Relaxed structures: Co2GaGe2

In Co2GaGe2, every Ga atom was replaced by Al, Si, In or Sn. Each began in the structure of Co2GaGe2, and the atoms and the lattice relaxed within its symmetry.

Co2GaGe2 (P-3m1), relaxed in BLYP (VASP):
{"group": "P-3m1", "cell": {"a": 4.241, "c": 4.817}, "sites": [["Co", "2d", "1/3", "2/3", 0.1481], ["Ga", "1a", 0, 0, 0], ["Ge", "2d", "1/3", "2/3", 0.6509]]}

Co2GaGe2 (P-3m1), relaxed in MS-B86bl (VASP):
{"group": "P-3m1", "cell": {"a": 4.065, "c": 4.712}, "sites": [["Co", "2d", "1/3", "2/3", 0.1516], ["Ga", "1a", 0, 0, 0], ["Ge", "2d", "1/3", "2/3", 0.6517]]}

Co2GaGe2 (P-3m1), relaxed in HSE12s+SOC (our DFT code):
{"group": "P-3m1", "cell": {"a": 4.042, "c": 4.639}, "sites": [["Co", "2d", "1/3", "2/3", 0.1528], ["Ga", "1a", 0, 0, 0], ["Ge", "2d", "1/3", "2/3", 0.6535]]}

Co2AlGe2 (P-3m1), relaxed in BLYP (VASP):
{"group": "P-3m1", "cell": {"a": 4.172, "c": 4.837}, "sites": [["Al", "1a", 0, 0, 0], ["Co", "2d", "1/3", "2/3", 0.1538], ["Ge", "2d", "1/3", "2/3", 0.6572]]}

Co2AlGe2 (P-3m1), relaxed in HSE12s+SOC (our DFT code):
{"group": "P-3m1", "cell": {"a": 3.987, "c": 4.656}, "sites": [["Al", "1a", 0, 0, 0], ["Co", "2d", "1/3", "2/3", 0.1569], ["Ge", "2d", "1/3", "2/3", 0.6569]]}

Co2SiGe2 (P-3m1), relaxed in BLYP (VASP):
{"group": "P-3m1", "cell": {"a": 3.986, "c": 5.228}, "sites": [["Co", "2d", "1/3", "2/3", 0.1526], ["Ge", "2d", "1/3", "2/3", 0.6498], ["Si", "1a", 0, 0, 0]]}

Co2SiGe2 (P-3m1), relaxed in HSE12s+SOC (our DFT code):
{"group": "P-3m1", "cell": {"a": 3.904, "c": 4.709}, "sites": [["Co", "2d", "1/3", "2/3", 0.1497], ["Ge", "2d", "1/3", "2/3", 0.6505], ["Si", "1a", 0, 0, 0]]}

Co2InGe2 (P-3m1), unstable to distortion according to a learned potential, relaxed in BLYP (VASP):
{"group": "P-3m1", "cell": {"a": 4.544, "c": 4.718}, "sites": [["Co", "2d", "1/3", "2/3", 0.1402], ["Ge", "2d", "1/3", "2/3", 0.6422], ["In", "1a", 0, 0, 0]]}

Co2InGe2 (P-3m1), unstable to distortion according to a learned potential, relaxed in HSE12s+SOC (our DFT code):
{"group": "P-3m1", "cell": {"a": 4.31, "c": 4.587}, "sites": [["Co", "2d", "1/3", "2/3", 0.1502], ["Ge", "2d", "1/3", "2/3", 0.6502], ["In", "1a", 0, 0, 0]]}

Co2InGe2 (P-3m1), unstable to distortion according to a learned potential, relaxed in LDA (CP2K):
{"group": "P-3m1", "cell": {"a": 4.275, "c": 4.594}, "sites": [["Co", "2d", "1/3", "2/3", 0.1487], ["Ge", "2d", "1/3", "2/3", 0.6472], ["In", "1a", 0, 0, 0]]}

Co2SnGe2 (P-3m1), unstable to distortion according to a learned potential, relaxed in BLYP (VASP):
{"group": "P-3m1", "cell": {"a": 4.537, "c": 4.756}, "sites": [["Co", "2d", "1/3", "2/3", 0.138], ["Ge", "2d", "1/3", "2/3", 0.638], ["Sn", "1a", 0, 0, 0]]}

Co2SnGe2 (P-3m1), unstable to distortion according to a learned potential, relaxed in MS-B86bl (VASP):
{"group": "P-3m1", "cell": {"a": 4.329, "c": 4.648}, "sites": [["Co", "2d", "1/3", "2/3", 0.144], ["Ge", "2d", "1/3", "2/3", 0.6415], ["Sn", "1a", 0, 0, 0]]}

Co2SnGe2 (P-3m1), unstable to distortion according to a learned potential, relaxed in HSE12s+SOC (our DFT code):
{"group": "P-3m1", "cell": {"a": 4.324, "c": 4.59}, "sites": [["Co", "2d", "1/3", "2/3", 0.1437], ["Ge", "2d", "1/3", "2/3", 0.6439], ["Sn", "1a", 0, 0, 0]]}

Co2SnGe2 (P-3m1), unstable to distortion according to a learned potential, relaxed in LDA (CP2K):
{"group": "P-3m1", "cell": {"a": 4.288, "c": 4.597}, "sites": [["Co", "2d", "1/3", "2/3", 0.1422], ["Ge", "2d", "1/3", "2/3", 0.6403], ["Sn", "1a", 0, 0, 0]]}

Co2SiGe2 (P-3m1), held on the lattice of Co2GaGe2, relaxed in r2SCAN (our DFT code):
{"group": "P-3m1", "cell": {"a": 4.052, "c": 4.721}, "sites": [["Co", "2d", "1/3", "2/3", 0.1445], ["Ge", "2d", "1/3", "2/3", 0.6482], ["Si", "1a", 0, 0, 0]]}

Co2SiGe2 (P-3m1), held on the lattice of Co2GaGe2, relaxed in PBEsol (our DFT code):
{"group": "P-3m1", "cell": {"a": 4.043, "c": 4.718}, "sites": [["Co", "2d", "1/3", "2/3", 0.144], ["Ge", "2d", "1/3", "2/3", 0.6476], ["Si", "1a", 0, 0, 0]]}

Co2SiGe2 (P-3m1), held on the lattice of Co2GaGe2, relaxed in BLYP (VASP):
{"group": "P-3m1", "cell": {"a": 4.241, "c": 4.817}, "sites": [["Co", "2d", "1/3", "2/3", 0.1399], ["Ge", "2d", "1/3", "2/3", 0.6463], ["Si", "1a", 0, 0, 0]]}

Co2SiGe2 (P-3m1), held on the lattice of Co2GaGe2, relaxed in HSE06 (our DFT code):
{"group": "P-3m1", "cell": {"a": 4.056, "c": 4.665}, "sites": [["Co", "2d", "1/3", "2/3", 0.1421], ["Ge", "2d", "1/3", "2/3", 0.6479], ["Si", "1a", 0, 0, 0]]}

Co2SiGe2 (P-3m1), held on the lattice of Co2GaGe2, relaxed in HSE12s+SOC (our DFT code):
{"group": "P-3m1", "cell": {"a": 4.042, "c": 4.639}, "sites": [["Co", "2d", "1/3", "2/3", 0.1431], ["Ge", "2d", "1/3", "2/3", 0.6491], ["Si", "1a", 0, 0, 0]]}

Co2SiGe2 (P-3m1), held on the lattice of Co2GaGe2, relaxed in LDA (CP2K):
{"group": "P-3m1", "cell": {"a": 4.008, "c": 4.677}, "sites": [["Co", "2d", "1/3", "2/3", 0.144], ["Ge", "2d", "1/3", "2/3", 0.6474], ["Si", "1a", 0, 0, 0]]}
